Relaxed structures from a DFT study of Hf on Sn's site in SnO (P4/nmm)

They can include metastable forms and reference structures, such as a clean host or a free molecule. Learned potentials proposed many of the starting structures, and made any amorphous part.

A periodic cell (HfO24Sn23, charge +2), relaxed in r2SCAN+rVV10:
48
Lattice="7.5891 -3.7946 4.7668 3.7946 7.5891 -4.7668 -3.7946 7.5891 4.7668" pbc="T T T"
Sn 2.87 2.856 -1.162
Sn 2.923 6.749 -1.119
Sn 6.538 6.71 -1.106
Sn 2.903 10.353 -1.106
O 2.859 4.79 -0.098
O 0.996 6.694 -0.093
O 0.962 10.383 -0.066
O 4.723 2.808 -0.011
O 8.545 2.9 0.007
O 6.581 4.785 -0.046
O 2.787 0.933 0.101
O 0.986 2.802 0.119
O 4.718 6.665 0.125
O 6.614 8.524 0.115
O 2.869 8.553 0.126
O 4.736 10.43 0.105
O 0.939 14.285 0.116
Hf 0.954 0.949 0.959
Sn 4.716 4.72 1.15
Sn 0.993 4.841 1.111
Sn 8.466 4.785 1.139
Sn 0.903 8.527 1.144
Sn 0.962 12.253 1.13
Sn 4.81 0.945 1.164
Sn 4.739 8.547 1.305
Sn 6.638 2.853 3.542
Sn 6.644 -0.913 3.607
Sn 2.755 2.749 3.641
Sn -0.923 6.624 3.612
Sn 6.608 6.608 3.596
Sn 2.877 6.662 3.59
Sn 2.847 10.431 3.604
Sn 6.617 10.415 3.637
O 4.708 -0.928 4.671
O 6.707 0.968 4.738
O 4.691 2.783 4.663
O -0.944 4.704 4.713
O 2.817 4.692 4.658
O 6.597 4.704 4.737
O 0.962 6.672 4.73
O 6.669 8.521 4.745
O 4.737 6.636 4.799
O 2.896 8.557 4.785
O 6.711 -2.809 4.872
Sn 4.775 0.949 5.89
Sn 4.704 4.694 5.867
Sn 0.97 4.773 5.895
Sn 4.771 8.549 5.92

A periodic cell (HfO24Sn23), relaxed in r2SCAN+rVV10:
48
Lattice="7.5891 -3.7946 4.7668 3.7946 7.5891 -4.7668 -3.7946 7.5891 4.7668" pbc="T T T"
Sn 2.881 2.896 -1.151
Sn 2.911 6.715 -1.199
Sn 6.556 6.682 -1.214
Sn 2.924 10.374 -1.216
O 2.833 0.93 0.032
O 4.737 2.824 0.014
O 8.563 2.87 0.012
O 6.622 4.74 0.021
O 2.859 4.754 -0.009
O 4.739 6.642 0.039
O 0.968 6.68 -0.023
O 6.652 8.519 -0.004
O 2.867 8.556 0.025
O 0.956 10.413 -0.037
O 0.955 14.236 0.049
O 0.97 2.834 0.063
Hf 0.966 0.946 0.85
Sn 0.981 4.807 1.138
Sn 0.954 8.547 1.139
Sn 0.986 12.271 1.144
Sn 4.781 0.949 1.168
Sn 4.743 4.744 1.186
Sn 8.503 4.775 1.158
Sn 4.767 8.546 1.166
Sn 2.801 2.781 3.549
Sn 6.614 -0.911 3.591
Sn 6.637 2.862 3.602
Sn -0.898 6.583 3.596
Sn 2.892 6.646 3.622
Sn 6.634 6.628 3.613
Sn 2.855 10.446 3.633
Sn 6.607 10.387 3.598
O 4.752 -0.948 4.718
O 2.866 4.747 4.732
O 6.689 -2.836 4.798
O 6.676 0.953 4.752
O 4.749 2.819 4.752
O 0.973 2.86 4.78
O -0.925 4.738 4.768
O 6.628 4.739 4.766
O 0.974 6.655 4.752
O 4.762 6.654 4.804
O 6.654 8.535 4.768
O 2.882 8.557 4.798
Sn 4.753 0.933 5.905
Sn 0.982 4.748 5.917
Sn 4.724 4.711 5.91
Sn 4.775 8.555 5.95

A periodic cell (HfO24Sn23, charge +1, atomic moments summing to 0.6 μB), relaxed in r2SCAN+rVV10:
48
Lattice="7.5891 -3.7946 4.7668 3.7946 7.5891 -4.7668 -3.7946 7.5891 4.7668" pbc="T T T"
Sn 2.906 6.725 -1.156
Sn 6.55 6.686 -1.152
Sn 2.899 10.38 -1.151
Sn 2.868 2.864 -1.148
O 2.853 4.766 -0.055
O 0.98 6.684 -0.054
O 4.727 2.811 0.006
O 8.549 2.883 0.013
O 6.595 4.76 -0.011
O 6.622 8.525 0.046
O 0.948 10.4 -0.048
O 2.804 0.928 0.086
O 0.974 2.818 0.103
O 4.72 6.653 0.083
O 2.866 8.558 0.071
O 4.747 10.445 0.054
O 0.931 14.261 0.09
Hf 0.948 0.947 0.905
Sn 0.981 4.819 1.132
Sn 0.927 8.537 1.144
Sn 0.956 12.267 1.14
Sn 4.793 0.944 1.174
Sn 4.722 4.732 1.168
Sn 8.478 4.776 1.155
Sn 4.749 8.552 1.23
Sn 6.626 -0.916 3.615
Sn 2.784 2.781 3.594
Sn 6.634 2.854 3.577
Sn -0.922 6.612 3.619
Sn 6.614 6.614 3.604
Sn 2.879 6.653 3.608
Sn 2.845 10.435 3.621
Sn 6.609 10.409 3.621
O 4.72 -0.936 4.703
O 4.713 2.804 4.708
O 2.841 4.721 4.699
O 0.964 6.665 4.743
O 6.65 8.527 4.748
O 6.689 -2.818 4.845
O 6.685 0.962 4.755
O -0.945 4.727 4.753
O 6.609 4.716 4.757
O 4.746 6.639 4.805
O 2.887 8.554 4.793
Sn 4.75 0.947 5.896
Sn 4.713 4.704 5.895
Sn 0.975 4.759 5.905
Sn 4.769 8.548 5.934

A periodic cell (HfO50Sn49, charge +1, atomic moments summing to 0.6 μB), relaxed in r2SCAN+rVV10:
100
Lattice="0 -11.3837 4.7668 -7.5891 3.7946 9.5336 -11.3837 3.7946 -4.7668" pbc="T T T"
Sn -12.33 -0.937 -1.169
Sn -8.541 -0.939 -1.164
Sn -12.285 2.905 -1.161
Sn -8.592 2.915 -1.163
O -12.318 -2.859 -0.014
O -8.555 -2.856 -0.004
O -4.749 -2.846 0.025
O -6.668 -0.954 0.017
O -10.437 -0.945 -0.009
O -2.855 -0.938 -0.004
O -12.319 0.978 -0.046
O -8.558 0.979 -0.049
O -4.776 0.954 -0.002
O -14.222 2.864 -0.045
O -10.436 2.863 0.038
O -10.43 -4.788 0.069
Hf -10.434 -6.648 0.897
Sn -14.212 0.968 1.124
Sn -10.44 0.958 1.141
Sn -6.684 0.978 1.134
Sn -14.25 4.735 1.135
Sn -6.587 -6.647 1.173
Sn -10.441 -2.804 1.166
Sn -6.652 -2.846 1.171
Sn -2.844 -2.849 1.167
Sn -2.91 0.947 1.172
Sn -4.759 -8.538 3.599
Sn -0.988 -8.517 3.617
Sn -12.28 -4.807 3.607
Sn -8.595 -4.798 3.607
Sn -4.728 -4.744 3.602
Sn -12.334 -0.954 3.597
Sn -8.541 -0.955 3.597
Sn -4.755 -0.957 3.599
Sn -16.125 2.818 3.613
Sn -12.342 2.846 3.623
Sn -8.54 2.847 3.609
O -6.663 -8.51 4.726
O -14.212 -4.772 4.719
O -6.649 -4.762 4.71
O -12.317 -2.876 4.721
O -8.559 -2.874 4.727
O -4.763 0.939 4.745
O -0.917 -10.44 4.847
O -2.847 -8.563 4.761
O -12.333 -6.647 4.822
O -8.547 -6.632 4.817
O -4.719 -6.642 4.754
O -10.44 -4.758 4.813
O -2.822 -4.744 4.766
O -4.738 -2.853 4.755
O -14.215 -0.97 4.766
O -6.654 -0.965 4.76
O -10.439 -0.943 4.754
O -16.119 0.923 4.765
O -12.34 0.946 4.769
O -8.538 0.946 4.754
O -14.243 2.841 4.787
O -10.441 2.841 4.765
O -6.639 2.842 4.757
O -16.143 4.741 4.764
O -12.343 4.738 4.791
O -18.026 6.669 4.839
Sn -6.628 -6.634 5.909
Sn -2.842 -6.639 5.919
Sn -14.203 -2.881 5.883
Sn -6.657 -2.875 5.885
Sn -10.438 -2.844 5.909
Sn -14.227 0.928 5.919
Sn -10.435 0.943 5.906
Sn -6.646 0.938 5.903
Sn -18.023 4.69 5.939
Sn -14.234 4.735 5.934
Sn -10.436 -6.641 5.983
Sn -4.748 -8.546 8.357
Sn -16.086 -4.785 8.383
Sn -12.312 -4.758 8.387
Sn -8.536 -4.769 8.381
Sn -4.73 -4.764 8.369
Sn -8.533 -0.972 8.379
Sn -16.086 -0.919 8.386
Sn -12.313 -0.947 8.39
Sn -12.363 2.839 8.39
Sn -8.578 2.805 8.388
O -4.729 -6.662 9.525
O -10.43 -4.763 9.548
O -6.629 -4.766 9.522
O -14.228 -4.735 9.535
O -12.308 -2.851 9.54
O -8.534 -2.867 9.53
O -14.228 -0.969 9.538
O -6.637 -0.976 9.544
O -8.523 0.948 9.534
O -8.536 -6.652 9.551
O -16.157 -2.856 9.611
O -10.421 -0.948 9.552
Sn -10.435 -6.656 10.695
Sn -6.627 -6.658 10.684
Sn -10.417 -2.859 10.69
Sn -6.634 -2.879 10.678

A periodic cell (HfO24Sn23, charge +2), relaxed in HSE06:
48
Lattice="7.5891 -3.7946 4.7668 3.7946 7.5891 -4.7668 -3.7946 7.5891 4.7668" pbc="T T T"
Sn 2.874 2.857 -1.152
Sn 2.925 6.745 -1.106
Sn 6.543 6.709 -1.088
Sn 2.906 10.359 -1.092
O 2.858 4.79 -0.106
O 1.006 6.694 -0.096
O 0.965 10.385 -0.069
O 4.723 2.808 -0.018
O 8.547 2.904 0.008
O 6.581 4.79 -0.042
O 2.794 0.928 0.096
O 0.993 2.811 0.114
O 4.718 6.662 0.122
O 6.609 8.522 0.111
O 2.874 8.555 0.114
O 4.739 10.431 0.103
O 0.938 14.28 0.12
Hf 0.96 0.958 0.962
Sn 4.812 0.945 1.146
Sn 4.714 4.723 1.136
Sn 0.99 4.837 1.095
Sn 8.465 4.783 1.131
Sn 0.913 8.528 1.127
Sn 0.958 12.253 1.117
Sn 4.736 8.546 1.288
Sn 6.637 -0.909 3.624
Sn 6.634 2.853 3.558
Sn -0.916 6.619 3.625
Sn 6.606 6.609 3.608
Sn 2.876 6.652 3.603
Sn 2.85 10.433 3.615
Sn 2.759 2.755 3.661
Sn 6.611 10.413 3.655
O 4.707 -0.928 4.673
O 6.703 0.968 4.737
O 4.686 2.779 4.665
O -0.948 4.705 4.711
O 2.819 4.689 4.667
O 6.599 4.702 4.736
O 0.963 6.667 4.73
O 6.662 8.523 4.746
O 4.734 6.632 4.795
O 2.891 8.558 4.78
O 6.707 -2.801 4.872
Sn 4.765 0.954 5.88
Sn 4.712 4.699 5.861
Sn 0.97 4.765 5.885
Sn 4.761 8.541 5.909

A periodic cell (HfO24Sn23, charge +1, net moment 1 μB), relaxed in HSE06:
48
Lattice="7.5891 -3.7946 4.7668 3.7946 7.5891 -4.7668 -3.7946 7.5891 4.7668" pbc="T T T"
Sn 2.878 2.873 -1.136
Sn 2.903 6.719 -1.147
Sn 6.557 6.689 -1.14
Sn 2.9 10.379 -1.144
O 2.854 4.765 -0.052
O 0.981 6.682 -0.05
O 4.73 2.814 0.004
O 8.546 2.881 0.016
O 6.596 4.762 -0.011
O 6.62 8.528 0.042
O 0.95 10.401 -0.045
O 4.748 10.445 0.046
O 2.821 0.927 0.078
O 0.976 2.832 0.09
O 4.723 6.653 0.07
O 2.865 8.557 0.056
O 0.933 14.246 0.083
Hf 0.951 0.949 0.893
Sn 0.98 4.82 1.118
Sn 8.471 4.775 1.143
Sn 0.935 8.537 1.129
Sn 0.959 12.264 1.126
Sn 4.798 0.945 1.153
Sn 4.725 4.74 1.151
Sn 4.744 8.549 1.204
Sn 6.611 -0.908 3.633
Sn 2.79 2.789 3.611
Sn 6.631 2.856 3.599
Sn -0.911 6.604 3.634
Sn 2.878 6.644 3.623
Sn 6.616 6.615 3.622
Sn 2.847 10.436 3.634
Sn 6.599 10.4 3.641
O 4.72 -0.932 4.716
O 4.714 2.807 4.718
O 2.842 4.723 4.715
O 0.967 6.657 4.748
O 6.671 -2.816 4.841
O 6.677 0.963 4.76
O -0.945 4.726 4.751
O 6.611 4.718 4.759
O 4.744 6.636 4.801
O 6.645 8.526 4.754
O 2.883 8.552 4.788
Sn 4.74 0.954 5.891
Sn 0.973 4.75 5.896
Sn 4.718 4.709 5.89
Sn 4.759 8.54 5.921

A periodic cell (HfO24Sn23), relaxed in HSE06:
48
Lattice="7.5891 -3.7946 4.7668 3.7946 7.5891 -4.7668 -3.7946 7.5891 4.7668" pbc="T T T"
Sn 2.896 2.902 -1.156
Sn 2.908 6.71 -1.186
Sn 6.558 6.684 -1.196
Sn 2.931 10.379 -1.201
O 2.843 0.94 0.03
O 4.74 2.825 0.017
O 8.561 2.862 0.013
O 2.858 4.745 -0.002
O 6.626 4.731 0.02
O 4.738 6.646 0.03
O 0.963 6.678 -0.019
O 2.868 8.556 0.015
O 0.951 10.413 -0.036
O 0.954 14.229 0.044
O 0.982 2.842 0.055
Hf 0.965 0.943 0.83
Sn 0.979 4.81 1.133
Sn 8.502 4.773 1.138
Sn 0.956 8.547 1.122
Sn 0.984 12.272 1.126
Sn 4.783 0.949 1.157
Sn 4.748 4.752 1.166
Sn 4.765 8.546 1.153
Sn 6.61 -0.912 3.612
Sn 2.804 2.785 3.557
Sn 6.633 2.86 3.62
Sn -0.895 6.587 3.618
Sn 2.888 6.643 3.632
Sn 6.629 6.627 3.629
Sn 2.854 10.44 3.643
Sn 6.607 10.385 3.618
O 4.756 -0.944 4.729
O 2.869 4.752 4.736
O 6.682 -2.836 4.796
O 2.854 0.935 4.756
O 6.676 0.953 4.754
O 4.75 2.824 4.757
O 0.978 2.859 4.775
O -0.923 4.746 4.775
O 6.623 4.738 4.768
O 4.756 6.646 4.804
O 0.975 6.656 4.756
O 6.647 8.532 4.768
O 2.878 8.554 4.797
Sn 4.749 0.941 5.889
Sn 0.987 4.745 5.9
Sn 4.72 4.709 5.91
Sn 4.769 8.545 5.935

A periodic cell (HfO24Sn23, charge +2), relaxed in DD-RSH-CAM:
48
Lattice="7.5891 -3.7946 4.7668 3.7946 7.5891 -4.7668 -3.7946 7.5891 4.7668" pbc="T T T"
Sn 2.879 2.863 -1.132
Sn 2.918 6.737 -1.09
Sn 6.549 6.706 -1.073
Sn 2.901 10.363 -1.078
O 2.859 4.792 -0.094
O 1.007 6.691 -0.088
O 0.967 10.387 -0.062
O 4.726 2.813 -0.014
O 8.545 2.901 0.009
O 6.584 4.793 -0.037
O 2.798 0.93 0.091
O 0.992 2.815 0.106
O 4.719 6.663 0.11
O 6.609 8.524 0.1
O 2.873 8.553 0.102
O 4.739 10.43 0.092
O 0.939 14.277 0.114
Hf 0.961 0.959 0.937
Sn 4.811 0.947 1.13
Sn 4.719 4.731 1.12
Sn 0.986 4.833 1.082
Sn 8.467 4.78 1.118
Sn 0.917 8.528 1.111
Sn 0.958 12.256 1.104
Sn 4.735 8.546 1.259
Sn 6.629 -0.907 3.642
Sn 6.634 2.854 3.578
Sn -0.911 6.615 3.645
Sn 2.873 6.649 3.62
Sn 6.61 6.61 3.627
Sn 2.849 10.434 3.634
Sn 2.765 2.762 3.674
Sn 6.608 10.409 3.673
O 4.704 -0.926 4.683
O 6.699 0.969 4.738
O 4.685 2.782 4.67
O -0.947 4.701 4.717
O 2.819 4.686 4.675
O 6.602 4.703 4.737
O 0.964 6.662 4.737
O 4.734 6.63 4.788
O 6.66 8.523 4.751
O 2.889 8.556 4.778
O 6.703 -2.802 4.868
Sn 4.715 4.702 5.846
Sn 4.759 0.959 5.864
Sn 0.972 4.757 5.87
Sn 4.755 8.535 5.891

A periodic cell (HfO24Sn23, charge +1, net moment 1 μB), relaxed in DD-RSH-CAM:
48
Lattice="7.5891 -3.7946 4.7668 3.7946 7.5891 -4.7668 -3.7946 7.5891 4.7668" pbc="T T T"
Sn 2.882 2.878 -1.118
Sn 2.899 6.713 -1.13
Sn 6.563 6.688 -1.123
Sn 2.896 10.382 -1.127
O 4.733 2.818 0.006
O 8.544 2.878 0.018
O 2.855 4.767 -0.045
O 6.599 4.763 -0.009
O 0.982 6.68 -0.045
O 6.621 8.529 0.038
O 2.864 8.556 0.05
O 0.95 10.402 -0.039
O 4.748 10.445 0.04
O 2.85 12.314 -0.014
O 2.825 0.928 0.073
O 0.977 2.836 0.083
O 4.725 6.654 0.062
O 0.934 14.243 0.079
Hf 0.951 0.95 0.868
Sn 4.796 0.946 1.136
Sn 4.729 4.746 1.135
Sn 0.977 4.817 1.102
Sn 8.473 4.773 1.128
Sn 0.937 8.536 1.113
Sn 0.959 12.266 1.111
Sn 4.743 8.549 1.18
Sn 2.793 2.792 3.627
Sn 6.631 2.856 3.617
Sn 2.874 6.641 3.641
Sn 6.619 6.616 3.64
Sn 6.606 -0.906 3.651
Sn -0.906 6.601 3.651
Sn 2.847 10.436 3.652
Sn 6.597 10.396 3.659
O 4.719 -0.929 4.723
O 4.715 2.81 4.721
O 2.841 4.722 4.72
O 6.667 -2.817 4.838
O 6.675 0.964 4.76
O 6.613 4.719 4.758
O 4.744 6.634 4.795
O 0.967 6.654 4.753
O 6.643 8.525 4.758
O 2.88 8.55 4.786
Sn 4.738 0.959 5.875
Sn 0.973 4.745 5.881
Sn 4.72 4.712 5.873
Sn 4.755 8.535 5.904

A periodic cell (HfO24Sn23), relaxed in DD-RSH-CAM:
48
Lattice="7.5891 -3.7946 4.7668 3.7946 7.5891 -4.7668 -3.7946 7.5891 4.7668" pbc="T T T"
Sn 2.905 6.708 -1.169
Sn 6.567 6.687 -1.184
Sn 2.925 10.379 -1.187
Sn 2.897 2.904 -1.124
O 2.847 0.934 0.028
O 0.975 2.845 0.048
O 4.745 2.827 0.016
O 8.562 2.861 0.013
O 2.863 4.748 0.002
O 6.632 4.731 0.022
O 4.743 6.646 0.02
O 0.963 6.677 -0.012
O 2.867 8.556 0.008
O 0.95 10.418 -0.027
O 0.952 14.225 0.039
Hf 0.965 0.946 0.797
Sn 4.78 0.95 1.136
Sn 0.979 4.804 1.11
Sn 4.754 4.754 1.147
Sn 8.503 4.771 1.13
Sn 0.956 8.548 1.106
Sn 4.765 8.546 1.128
Sn 0.986 12.276 1.115
Sn 6.602 -0.907 3.627
Sn 2.806 2.786 3.576
Sn 6.634 2.861 3.641
Sn -0.889 6.582 3.632
Sn 6.633 6.627 3.648
Sn 6.603 10.38 3.632
Sn 2.884 6.638 3.656
Sn 2.857 10.441 3.665
O 4.759 -0.942 4.74
O 2.864 4.752 4.743
O 6.674 -2.838 4.79
O 2.856 0.934 4.753
O 6.67 0.955 4.757
O 4.753 2.824 4.761
O 0.974 2.859 4.768
O -0.924 4.747 4.777
O 6.627 4.74 4.767
O 4.757 6.648 4.796
O 0.973 6.652 4.76
O 6.648 8.532 4.771
O 2.876 8.553 4.797
Sn 4.747 0.944 5.879
Sn 0.985 4.74 5.888
Sn 4.721 4.713 5.885
Sn 4.765 8.543 5.915
